Relaxed structures: GaTe

One point defect at a time was put into a sheet of GaTe: Ga vacancy; Te vacancy; Ga-on-Te antisite. The perfect cell has 36 atoms. Its lattice was held, and the atoms relaxed.

A neutral Ga vacancy in a sheet of GaTe, 36-atom cell, spin-polarized, relaxed in PBE (GPAW):
35
Lattice="12.3837 0 0 -6.1918 10.7246 0 0 0 18.102" pbc="T T F"
Te 6.192 8.259 6.498
Te 6.192 1.121 6.56
Te 4.084 4.775 6.645
Te 8.3 4.775 6.645
Te -2.009 8.201 6.587
Te 2.01 8.201 6.587
Te 1.946 1.149 6.719
Te 10.438 1.149 6.719
Te 0 4.42 7.187
Ga 4.114 2.332 7.774
Ga 8.27 2.332 7.774
Ga -4.107 9.413 7.782
Ga 4.107 9.413 7.782
Ga 6.192 5.936 7.864
Ga 0 9.468 7.855
Ga -2.068 5.923 8.062
Ga 2.068 5.923 8.062
Ga 0 2.043 8.608
Ga -4.137 9.589 10.248
Ga 4.137 9.589 10.248
Ga 4.128 2.455 10.262
Ga 8.256 2.455 10.262
Ga 6.192 6.024 10.349
Ga 0 9.55 10.346
Ga -2.019 6.038 10.533
Ga 2.019 6.038 10.533
Te 1.746 1.458 10.943
Te 10.638 1.458 10.943
Te 6.192 1.246 11.519
Te 4.157 4.787 11.62
Te 8.227 4.787 11.62
Te 6.192 8.43 11.577
Te -2.115 8.511 11.659
Te 2.116 8.511 11.659
Te 0 4.897 11.778

A neutral Ga-on-Te antisite in a sheet of GaTe, 36-atom cell, spin-polarized, relaxed in PBE (GPAW):
36
Lattice="12.3837 0 0 -6.1918 10.7246 0 0 0 18.102" pbc="T T F"
Te 6.213 1.189 6.498
Te 10.299 1.189 6.498
Te -0.008 4.786 6.498
Te 4.136 4.786 6.498
Te 8.256 4.766 6.52
Te -2.052 8.325 6.498
Te 2.064 8.341 6.542
Te 6.179 8.325 6.498
Ga 2.064 1.192 7.303
Ga -0.064 2.42 7.762
Ga 4.192 2.42 7.762
Ga 8.256 2.385 7.799
Ga 2.064 5.944 7.798
Ga -2.065 5.957 7.799
Ga 6.193 5.957 7.799
Ga -4.128 9.459 7.762
Ga -0.012 9.54 7.798
Ga 4.14 9.54 7.798
Ga -0.041 2.407 10.264
Ga 4.169 2.407 10.264
Ga 8.256 2.377 10.278
Ga 2.064 5.949 10.275
Ga -2.058 5.961 10.278
Ga 6.186 5.961 10.278
Ga -4.128 9.485 10.264
Ga -0.008 9.538 10.275
Ga 4.136 9.538 10.275
Te 2.064 1.192 11.489
Te 8.256 4.766 11.542
Te 2.064 8.341 11.529
Te 6.206 1.184 11.567
Te 10.305 1.184 11.567
Te -0.001 4.783 11.567
Te 4.129 4.783 11.567
Te -2.05 8.333 11.567
Te 6.178 8.333 11.567
